Relaxed structures: RhNiZn2

One point defect at a time was put into RhNiZn2: Zn vacancy; Rh vacancy. The perfect cell has 32 atoms. Its lattice was held, and the atoms relaxed.

A neutral Zn vacancy in RhNiZn2 (Fm-3m), 32-atom cell, relaxed in r2SCAN (VASP):
{"group": "F-43m", "cell": {"a": 11.709}, "sites": [["Ni", "16e", 0.1236, 0.1236, 0.1236], ["Ni", "16e", 0.1246, 0.1246, 0.6246], ["Rh", "16e", 0.1212, 0.1212, 0.8788], ["Rh", "16e", 0.1251, 0.1251, 0.3749], ["Zn", "4b", 0, 0, 0.5], ["Zn", "4c", 0.25, 0.25, 0.25], ["Zn", "4d", 0.25, 0.25, 0.75], ["Zn", "24f", 0, 0, 0.249], ["Zn", "24g", 0.0015, 0.25, 0.75]]}

A neutral Zn vacancy in RhNiZn2 (Fm-3m), 32-atom cell, relaxed in PBEsol (VASP):
{"group": "F-43m", "cell": {"a": 11.663}, "sites": [["Ni", "16e", 0.1233, 0.1233, 0.1233], ["Ni", "16e", 0.1247, 0.1247, 0.6247], ["Rh", "16e", 0.1208, 0.1208, 0.8792], ["Rh", "16e", 0.1252, 0.1252, 0.3748], ["Zn", "4b", 0, 0, 0.5], ["Zn", "4c", 0.25, 0.25, 0.25], ["Zn", "4d", 0.25, 0.25, 0.75], ["Zn", "24f", 0, 0, 0.2494], ["Zn", "24g", 0.0015, 0.25, 0.75]]}

A neutral Rh vacancy in RhNiZn2 (Fm-3m), 32-atom cell, relaxed in r2SCAN (VASP):
{"group": "Fm-3m", "cell": {"a": 11.709}, "sites": [["Ni", "8c", 0.25, 0.25, 0.25], ["Ni", "24e", 0, 0, 0.2469], ["Rh", "4a", 0, 0, 0], ["Rh", "24d", 0, 0.25, 0.25], ["Zn", "32f", 0.12, 0.12, 0.38], ["Zn", "32f", 0.1256, 0.1256, 0.1256]]}

A neutral Rh vacancy in RhNiZn2 (Fm-3m), 32-atom cell, relaxed in PBEsol (VASP):
{"group": "Fm-3m", "cell": {"a": 11.663}, "sites": [["Ni", "8c", 0.25, 0.25, 0.25], ["Ni", "24e", 0, 0, 0.2463], ["Rh", "4a", 0, 0, 0], ["Rh", "24d", 0, 0.25, 0.25], ["Zn", "32f", 0.1197, 0.1197, 0.3803], ["Zn", "32f", 0.1257, 0.1257, 0.1257]]}
